Relaxed structures: RhPtCu6

Biaxial strain was applied to RhPtCu6 in the (10-10) plane. Positive strain is tensile. The atoms and the rest of the lattice relaxed, so that the only stress is the imposed one.

RhPtCu6 (P-6m2), -2% biaxial strain in the (10-10) plane, relaxed in PBE (GPAW):
{"group": "Amm2", "cell": {"a": 4.188, "b": 5.174, "c": 9.374}, "sites": [["Cu", "2a", 0, 0, 0.1651], ["Cu", "2b", 0.5, 0, 0.838], ["Cu", "4d", 0, 0.2495, 0.4211], ["Cu", "4e", 0.5, 0.2475, 0.0776], ["Pt", "2a", 0, 0, 0.6722], ["Rh", "2b", 0.5, 0, 0.3274]]}

RhPtCu6 (P-6m2), -1% biaxial strain in the (10-10) plane, relaxed in PBE (GPAW):
{"group": "Amm2", "cell": {"a": 4.23, "b": 5.226, "c": 9.26}, "sites": [["Cu", "2a", 0, 0, 0.1655], ["Cu", "2b", 0.5, 0, 0.8372], ["Cu", "4d", 0, 0.2497, 0.9194], ["Cu", "4e", 0.5, 0.2465, 0.0794], ["Pt", "2a", 0, 0, 0.6698], ["Rh", "2b", 0.5, 0, 0.33]]}

RhPtCu6 (P-6m2), +1% biaxial strain in the (10-10) plane, relaxed in PBE (GPAW):
{"group": "Amm2", "cell": {"a": 4.316, "b": 5.332, "c": 9.028}, "sites": [["Cu", "2a", 0, 0, 0.8347], ["Cu", "2b", 0.5, 0, 0.1635], ["Cu", "4d", 0, 0.2465, 0.0856], ["Cu", "4e", 0.5, 0.2428, 0.9154], ["Pt", "2a", 0, 0, 0.3373], ["Rh", "2b", 0.5, 0, 0.6624]]}

RhPtCu6 (P-6m2), +2% biaxial strain in the (10-10) plane, relaxed in PBE (GPAW):
{"group": "Amm2", "cell": {"a": 4.359, "b": 5.385, "c": 8.919}, "sites": [["Cu", "2a", 0, 0, 0.8354], ["Cu", "2b", 0.5, 0, 0.1632], ["Cu", "4d", 0, 0.2441, 0.0889], ["Cu", "4e", 0.5, 0.2402, 0.912], ["Pt", "2a", 0, 0, 0.342], ["Rh", "2b", 0.5, 0, 0.6574]]}

RhPtCu6 (P-6m2), +2% biaxial strain in the (10-10) plane, other dimensions held, relaxed in PBE (GPAW):
{"group": "Amm2", "cell": {"a": 4.359, "b": 5.385, "c": 9.144}, "sites": [["Cu", "2a", 0, 0, 0.8342], ["Cu", "2b", 0.5, 0, 0.1638], ["Cu", "4d", 0, 0.2478, 0.0854], ["Cu", "4e", 0.5, 0.2439, 0.9157], ["Pt", "2a", 0, 0, 0.3365], ["Rh", "2b", 0.5, 0, 0.6632]]}
